Computed properties of Zr2NbSnS6Te2 (Cm)

Zr2NbSnS6Te2 was built from ZrSnS3Te (P3m1; itself made from SnS2 by substitution) by replacing 50% of the Sn by Nb in an ordered pattern.

Method
r2SCAN+D3(BJ): meta-GGA DFT (VASP), gave the structure
rev-vdW-DF2: plane-wave DFT (VASP), relaxed for itself

Computing times, on virtual CPUs of a shared Intel Xeon server
Method | k-points | One run
r2SCAN+D3(BJ) (VASP) | 8×8×8 | not given
r2SCAN+D3(BJ) (GPAW) | 8×8×8 | 55 min on 8 CPUs
rev-vdW-DF2 (VASP) | 8×8×8 | not given
MVS (VASP) | 8×8×8 | not given
One run is the wall time to compute the 12-atom cell from scratch, at fixed geometry with those k-points, plus any analysis of its bands, orbitals and charges, which differs between methods.

The formation energy's elemental references include the S8 molecule. The density of states is a broadened average over interpolated bands, and can be 20% or more from the value at the Fermi level itself.

Structure
{"space_group": "Cm (No. 8)", "abc_angstrom": [25.177, 3.693, 6.546], "angles": [90, 105.06, 90], "sites": [["S", "2a", 0.8771, 0, 0.5608], ["S", "2a", 0.3761, 0, 0.0363], ["S", "2a", 0.4887, 0, 0.8353], ["S", "2a", 0.991, 0, 0.2929], ["S", "2a", 0.2547, 0, 0.5926], ["S", "2a", 0.7549, 0, 0.0939], ["Zr", "2a", 0.7002, 0, 0.3699], ["Zr", "2a", 0.2008, 0, 0.8705], ["Nb", "2a", 0.9277, 0, 0.9204], ["Sn", "2a", 0.4382, 0, 0.4344], ["Te", "2a", 0.6202, 0, 0.6222], ["Te", "2a", 0.1203, 0, 0.1207]]}

Stability
Its r2SCAN+D3(BJ) energy of mixing from ZrSnS3Te and ZrNbS3Te in the P3m1 structure is −3 meV/atom.

Properties
Property | r2SCAN+D3(BJ) | rev-vdW-DF2
Formation energy (eV/atom) | −1.137 | −1.036
Volume per atom (Å³) | 24.49 | 24.30
Density of states within 0.4 eV of E_F (states/eV per atom) | 0.25 | 0.30

It has no band gap in r2SCAN+D3(BJ).